Relaxed structures: CdZnGa4O8

A uniaxial stress strained CdZnGa4O8 along [110]. Positive strain is tensile. The atoms and the rest of the lattice relaxed, so that the only stress is the imposed one.

CdZnGa4O8 (F-43m), relaxed in SCAN (VASP):
{"group": "F-43m", "cell": {"a": 8.483}, "sites": [["Cd", "4a", 0, 0, 0], ["Ga", "16e", 0.1252, 0.1252, 0.6252], ["O", "16e", 0.113, 0.113, 0.387], ["O", "16e", 0.1429, 0.1429, 0.8571], ["Zn", "4c", 0.25, 0.25, 0.25]]}

CdZnGa4O8 (F-43m), -2.4% uniaxial strain along [110], relaxed in PBEsol (VASP):
{"group": "Imm2", "cell": {"a": 5.868, "b": 6.013, "c": 8.638}, "sites": [["Cd", "2a", 0, 0, 0.9952], ["Ga", "4c", 0.2494, 0, 0.3746], ["Ga", "4d", 0, 0.2505, 0.6256], ["O", "4c", 0.2185, 0.5, 0.6448], ["O", "4c", 0.2285, 0, 0.612], ["O", "4d", 0, 0.2285, 0.3895], ["O", "4d", 0, 0.2843, 0.855], ["Zn", "2b", 0, 0.5, 0.2519]]}

CdZnGa4O8 (F-43m), -1.2% uniaxial strain along [110], relaxed in PBEsol (VASP):
{"group": "Imm2", "cell": {"a": 5.94, "b": 6.013, "c": 8.571}, "sites": [["Cd", "2a", 0, 0, 0.9975], ["Ga", "4c", 0.2499, 0, 0.3747], ["Ga", "4d", 0, 0.2504, 0.6254], ["O", "4c", 0.2165, 0.5, 0.6438], ["O", "4c", 0.2273, 0, 0.6125], ["O", "4d", 0, 0.2273, 0.3882], ["O", "4d", 0, 0.2849, 0.8561], ["Zn", "2b", 0, 0.5, 0.2509]]}

CdZnGa4O8 (F-43m), +1.2% uniaxial strain along [110], relaxed in PBEsol (VASP):
{"group": "Imm2", "cell": {"a": 6.013, "b": 6.084, "c": 8.436}, "sites": [["Cd", "2a", 0, 0, 0.0026], ["Ga", "4c", 0.2498, 0.5, 0.125], ["Ga", "4d", 0, 0.2509, 0.3749], ["O", "4c", 0.2141, 0.5, 0.3584], ["O", "4c", 0.2251, 0, 0.3856], ["O", "4d", 0, 0.2251, 0.6136], ["O", "4d", 0, 0.2872, 0.1417], ["Zn", "2b", 0, 0.5, 0.7491]]}

CdZnGa4O8 (F-43m), +2.4% uniaxial strain along [110], relaxed in PBEsol (VASP):
{"group": "Imm2", "cell": {"a": 6.013, "b": 6.156, "c": 8.369}, "sites": [["Cd", "2a", 0, 0, 0.0053], ["Ga", "4c", 0.2499, 0.5, 0.1247], ["Ga", "4d", 0, 0.2514, 0.375], ["O", "4c", 0.2137, 0.5, 0.3596], ["O", "4c", 0.2241, 0, 0.3842], ["O", "4d", 0, 0.2241, 0.6142], ["O", "4d", 0, 0.2889, 0.1406], ["Zn", "2b", 0, 0.5, 0.7484]]}

CdZnGa4O8 (F-43m), +2.4% uniaxial strain along [110], relaxed in SCAN (VASP):
{"group": "Imm2", "cell": {"a": 6.001, "b": 6.14, "c": 8.355}, "sites": [["Cd", "2a", 0, 0, 0.0057], ["Ga", "4c", 0.25, 0.5, 0.1247], ["Ga", "4d", 0, 0.2521, 0.3749], ["O", "4c", 0.2136, 0.5, 0.3593], ["O", "4c", 0.2237, 0, 0.3843], ["O", "4d", 0, 0.2239, 0.6139], ["O", "4d", 0, 0.2897, 0.1407], ["Zn", "2b", 0, 0.5, 0.7489]]}

CdZnGa4O8 (F-43m), +2.4% uniaxial strain along [110], other dimensions held, relaxed in PBEsol (VASP):
{"group": "Imm2", "cell": {"a": 6.012, "b": 6.156, "c": 8.503}, "sites": [["Cd", "2a", 0, 0, 0.005], ["Ga", "4c", 0.2499, 0.5, 0.125], ["Ga", "4d", 0, 0.2513, 0.3748], ["O", "4c", 0.2148, 0.5, 0.3581], ["O", "4c", 0.225, 0, 0.3856], ["O", "4d", 0, 0.2248, 0.6126], ["O", "4d", 0, 0.2878, 0.1421], ["Zn", "2b", 0, 0.5, 0.7485]]}
